Relaxed structures: Ar

In pure Ar, every Ar atom was replaced by Ne, Kr or Xe. Each began in the structure of Ar, and the atoms and the lattice relaxed within its symmetry.

Ar (Fm-3m), relaxed in HSE06+D3 (VASP):
{"group": "Fm-3m", "cell": {"a": 5.596}, "sites": [["Ar", "4a", 0, 0, 0]]}

Ar (Fm-3m), relaxed in rVV10 (Quantum ESPRESSO):
{"group": "Fm-3m", "cell": {"a": 5.156}, "sites": [["Ar", "4a", 0, 0, 0]]}

Ne (Fm-3m), unstable to distortion according to a learned potential, relaxed in HSE06+D3 (VASP) (doubtful: two programs disagree under rVV10):
{"group": "Fm-3m", "cell": {"a": 4.164}, "sites": [["Ne", "4a", 0, 0, 0]]}

Kr (Fm-3m), relaxed in HSE06+D3 (VASP):
{"group": "Fm-3m", "cell": {"a": 6.071}, "sites": [["Kr", "4a", 0, 0, 0]]}

Kr (Fm-3m), relaxed in rVV10 (Quantum ESPRESSO):
{"group": "Fm-3m", "cell": {"a": 5.518}, "sites": [["Kr", "4a", 0, 0, 0]]}
